Cubic EuSmB12 from first principles

The starting structure is Materials Project mp-1219071.

VASP relaxed the atoms and the lattice in PBE+U, with PBE PAW potentials (B, Sm_3, Eu), a 520 eV cutoff, Gaussian smearing of 0.1 eV, U = 6 eV on Eu f and 5×5×3 k-points along the computed cell's own vectors. The spins are collinear and spin–orbit coupling is left out, so no moment has an orbital part. An atom's moment is the part within a sphere round it, so the atoms' moments needn't add up to the cell's. In a test, a search of spin orders like the one below ended with antiparallel spins for three in four known antiferromagnets, and with parallel ones for seven in eight ferromagnets.

Computing times, on virtual CPUs of a shared Intel Xeon server
Method | k-points | Work | Runs | Total CPU time
PBE+U (VASP) | 5×5×3 | 1 cell of 28 atoms, relaxed | 8 | 11 h
A total includes any relaxation, mostly from another method's geometry, and further runs for band edges, spin states, other properties or references, whose cells and meshes can differ.

The 4f electrons of Sm are frozen in the core, as in Sm³⁺, so no computed moment includes theirs. By Hund's rules the free ion has 0.71 μB, from spin and orbit together, and a crystal's field can lower that. The PBE+U formation energy is against the pure elements, each relaxed by the same method, and has no fitted corrections. In a test on known compounds, such values lay typically 0.05 eV per atom from measured enthalpies, and over 0.18 in one case of ten. It doesn't show whether the crystal is stable against other compounds.

Property | Method and value
Net spin moment of the 28-atom cell, without the 4f electrons of Sm | PBE+U gives 0.00 μB
Formation energy | PBE+U gives −0.465 eV/atom
Volume | PBE+U gives 10.17 Å³ per atom

In PBE+U the state given has antiparallel spins that cancel, and no gap or one of under 0.1 eV. Its spins started with sizes of 7 μB on Eu. The cell was doubled to hold this order. The crystal was first relaxed from a start with parallel spins, and two other patterns of signs were then tried at that geometry. The lower lay 2 meV per atom of Eu below the first state, so it was relaxed in its turn and is the one given. The first had parallel spins, with a net moment of 13.97 μB for this cell. So small a difference leaves the true order open. The relaxation kept the symmetry of the atoms and their starting spins. Any distortions of under 0.02 Å were then averaged out.

The crystal is cubic (Fm-3m). Its 28-atom cell in extended XYZ format, in Å:
28
Lattice="0 4.1444 4.1444 0 -4.1444 4.1444 8.2887 0 0" pbc="T T T"
B 4.975 2.072 2.072
B 0.831 2.072 2.072
B 6.217 2.072 3.314
B 2.072 2.072 3.314
B 6.217 0.831 2.072
B 2.072 0.831 2.072
B 6.217 -2.072 4.975
B 2.072 -2.072 4.975
B 6.217 -0.831 6.217
B 2.072 -0.831 6.217
B 7.458 2.072 2.072
B 3.314 2.072 2.072
B 0.831 -2.072 2.072
B 4.975 -2.072 2.072
B 2.072 -2.072 3.314
B 6.217 -2.072 3.314
B 2.072 0.831 6.217
B 6.217 0.831 6.217
B 2.072 2.072 4.975
B 6.217 2.072 4.975
B 2.072 -0.831 2.072
B 6.217 -0.831 2.072
B 3.314 -2.072 2.072
B 7.458 -2.072 2.072
Sm 4.144 0 0
Sm 0 0 4.144
Eu 0 0 0
Eu 4.144 0 4.144

Spin moments in μB, without the 4f electrons of Sm, in the same order of atoms:
PBE+U: 0.00 0.00 0.00 0.00 0.00 0.00 0.00 0.00 0.00 0.00 0.00 0.00 0.00 0.00 0.00 0.00 0.00 0.00 0.00 0.00 0.00 0.00 0.00 0.00 −0.01 0.01 6.69 −6.69